Relaxed structures: HfZrCN

One point defect at a time was put into HfZrCN: N vacancy; Hf-on-Zr antisite (next to 4 C and 2 N); Hf vacancy (next to 4 C and 2 N). The perfect cell has 32 atoms. Its lattice was held, and the atoms relaxed.

A neutral N vacancy in HfZrCN (I-4m2), 32-atom cell, relaxed in r2SCAN:
31
Lattice="4.6178 -4.6178 0 4.6178 4.6178 0 -4.6178 0 9.2242" pbc="T T T"
Hf 0 0 0.045
C 2.316 0 0.018
C 6.919 0 0.018
Hf 4.618 0 0.085
N 2.309 -2.309 2.33
Zr 4.618 -2.309 2.305
N 0 0 2.299
Hf 2.309 0 2.305
N 4.618 0 2.267
Hf 6.927 0 2.305
N 2.309 2.309 2.33
Zr 4.618 2.309 2.305
Zr 0 0 4.528
C 0 -2.303 4.639
Hf 2.309 -2.309 4.629
C -2.301 0 4.595
C 2.301 0 4.595
Zr 4.618 0 4.566
C 0 2.303 4.639
Hf 2.309 2.309 4.629
Hf 0 -2.407 6.919
N 2.309 -2.309 6.894
Zr -2.371 0 6.919
Zr 2.371 0 6.919
N 4.618 0 6.938
N 2.309 2.309 6.894
Hf 0 2.407 6.919
C 0 -2.304 9.198
Zr 2.309 -2.309 9.208
C 0 2.304 9.198
Zr 2.309 2.309 9.208

A neutral N vacancy in HfZrCN (I-4m2), 32-atom cell, relaxed in PBEsol:
31
Lattice="4.585 -4.585 0 4.585 4.585 0 -4.585 0 9.1604" pbc="T T T"
Hf 0 0 0.047
C 2.3 0 0.011
C 6.87 0 0.011
Hf 4.585 0 0.087
N 2.293 -2.293 2.31
Zr 4.585 -2.292 2.289
N 0 0 2.286
Hf 2.292 0 2.289
N 4.585 0 2.255
Hf 6.878 0 2.289
N 2.293 2.293 2.31
Zr 4.585 2.292 2.289
Zr 0 0 4.492
Zr 4.585 0 4.533
C 0 -2.286 4.607
Hf 2.293 -2.293 4.593
C -2.284 0 4.57
C 2.284 0 4.57
C 0 2.286 4.607
Hf 2.293 2.293 4.593
Hf 0 -2.388 6.871
N 2.293 -2.293 6.85
Zr -2.358 0 6.871
Zr 2.358 0 6.871
N 4.585 0 6.887
N 2.293 2.293 6.85
Hf 0 2.388 6.871
C 0 -2.286 9.134
Zr 2.293 -2.293 9.148
C 0 2.286 9.134
Zr 2.293 2.293 9.148

A neutral Hf-on-Zr antisite (next to 4 C and 2 N) in HfZrCN (I-4m2), 32-atom cell, relaxed in r2SCAN:
{"group": "I-42m", "cell": {"a": 6.531, "c": 18.448}, "sites": [["C", "8i", 0.2484, 0.2484, 0.0011], ["C", "8i", 0.25, 0.25, 0.2488], ["Hf", "2a", 0, 0, 0], ["Hf", "4c", 0, 0.5, 0], ["Hf", "4e", 0, 0, 0.2499], ["Hf", "8i", 0.2499, 0.2499, 0.625], ["N", "4e", 0, 0, 0.1251], ["N", "4e", 0, 0, 0.3738], ["N", "8h", 0, 0.5, 0.1235], ["Zr", "2b", 0, 0, 0.5], ["Zr", "4d", 0, 0.5, 0.25], ["Zr", "8i", 0.2498, 0.2498, 0.375]]}

A neutral Hf-on-Zr antisite (next to 4 C and 2 N) in HfZrCN (I-4m2), 32-atom cell, relaxed in PBEsol:
{"group": "I-42m", "cell": {"a": 6.484, "c": 18.321}, "sites": [["C", "8i", 0.2486, 0.2486, 0.0009], ["C", "8i", 0.25, 0.25, 0.249], ["Hf", "2a", 0, 0, 0], ["Hf", "4c", 0, 0.5, 0], ["Hf", "4e", 0, 0, 0.2499], ["Hf", "8i", 0.2499, 0.2499, 0.625], ["N", "4e", 0, 0, 0.1251], ["N", "4e", 0, 0, 0.374], ["N", "8h", 0, 0.5, 0.1238], ["Zr", "2b", 0, 0, 0.5], ["Zr", "4d", 0, 0.5, 0.25], ["Zr", "8i", 0.2499, 0.2499, 0.375]]}

A neutral Hf vacancy (next to 4 C and 2 N) in HfZrCN (I-4m2), 32-atom cell, relaxed in r2SCAN:
{"group": "I-42m", "cell": {"a": 6.531, "c": 18.448}, "sites": [["C", "8i", 0.2423, 0.2423, 0.4991], ["C", "8i", 0.25, 0.25, 0.251], ["Hf", "2b", 0, 0, 0.5], ["Hf", "4d", 0, 0.5, 0.25], ["Hf", "8i", 0.2438, 0.2438, 0.8784], ["N", "4e", 0, 0, 0.1314], ["N", "4e", 0, 0, 0.3762], ["N", "8h", 0, 0.5, 0.1252], ["Zr", "4c", 0, 0.5, 0], ["Zr", "4e", 0, 0, 0.2539], ["Zr", "8i", 0.2439, 0.2439, 0.1211]]}

A neutral Hf vacancy (next to 4 C and 2 N) in HfZrCN (I-4m2), 32-atom cell, relaxed in PBEsol:
{"group": "I-42m", "cell": {"a": 6.484, "c": 18.321}, "sites": [["C", "8i", 0.2431, 0.2431, 0.4993], ["C", "8i", 0.25, 0.25, 0.7509], ["Hf", "2b", 0, 0, 0.5], ["Hf", "4d", 0, 0.5, 0.25], ["Hf", "8i", 0.244, 0.244, 0.8777], ["N", "4e", 0, 0, 0.131], ["N", "4e", 0, 0, 0.3763], ["N", "8h", 0, 0.5, 0.1252], ["Zr", "4c", 0, 0.5, 0], ["Zr", "4e", 0, 0, 0.254], ["Zr", "8i", 0.2444, 0.2444, 0.122]]}
